Triclinic Li6CoB4O10 from first principles

The starting structure is that of Li6CuB4O10 (P-1), with Cu replaced by Co.

Method
VASP relaxed the atoms and the lattice in PBE+U, with PBE PAW potentials (Li_sv, B, O, Co), a 520 eV cutoff, Gaussian smearing of 0.05 eV, U = 3.32 eV on Co d and 7×4×3 k-points along the computed cell's own vectors. r2SCAN was run once at that geometry, with no U, from the same starting spins. The spins are collinear and spin–orbit coupling is left out, so no moment has an orbital part. An atom's moment is the part within a sphere round it, so the atoms' moments needn't add up to the cell's. In a test, such moments on V to Ni lay typically 0.2 to 0.4 μB from measured ordered moments.

Computing times, on virtual CPUs of a shared server
Method | k-points | Work | Runs | Total CPU time
PBE+U (VASP) | 7×4×3 | 1 cell of 21 atoms, relaxed | 2 | 60 min
r2SCAN (VASP) | 7×4×3 | 1 cell of 21 atoms, fixed geometry | 1 | 62 min
A total includes any relaxation, mostly from another method's geometry, and further runs for band edges, spin states, other properties or references, whose cells and meshes can differ.

The PBE+U formation energy is against the pure elements, each relaxed by the same method but with no U on Co. It includes the fitted corrections of Wang et al. (2021) that the Materials Project uses: −0.687 eV for each O and −1.638 eV for each Co. In a test on known compounds, such values lay typically 0.05 eV per atom from measured enthalpies, and over 0.18 in one case of ten. It doesn't show whether the crystal is stable against other compounds.

Structure
The crystal is triclinic, P-1 (No. 2), with a = 3.302 Å, b = 6.712 Å, c = 9.342 Å, α = 79.2°, β = 89.6°, γ = 87.2°. These and the sites are of the conventional cell, and the computed one has 21 atoms.

Element | Site | Position | Spin moment in PBE+U (μB) | Spin moment in r2SCAN (μB)
Li | 2i | 0.5788, 0.2106, 0.4654 | 0.00 | 0.00
Li | 2i | 0.0346, 0.4810, 0.3510 | 0.00 | 0.00
Li | 2i | 0.4979, 0.6556, 0.1268 | 0.00 | 0.00
B | 2i | 0.5799, 0.2113, 0.2083 | 0.00 | 0.00
B | 2i | 0.1226, 0.1531, 0.6825 | 0.00 | 0.00
O | 2i | 0.5346, 0.1851, 0.0683 | 0.05 | 0.07
O | 2i | 0.0116, 0.2110, 0.8106 | 0.03 | 0.04
O | 2i | 0.6801, 0.0383, 0.3224 | 0.00 | 0.00
O | 2i | 0.5351, 0.3887, 0.2602 | 0.00 | 0.00
O | 2i | 0.0667, 0.2811, 0.5508 | 0.00 | 0.00
Co | 1a | 0, 0, 0 | 2.74 | 2.70

Results
Property | Method and value
Net spin moment of the 21-atom cell | PBE+U gives 3.00 μB, r2SCAN gives 3.00 μB
Formation energy | PBE+U gives −2.555 eV/atom
Volume | PBE+U gives 9.67 Å³ per atom

In PBE+U the state given has parallel spins, and a gap at the computed k-points. Its spins started with sizes of 4 μB on Co. The crystal was relaxed from a start with parallel spins. No other order was tried, so the true one is left open. The relaxation kept the symmetry of the atoms and their starting spins. Any distortions of under 0.02 Å were then averaged out.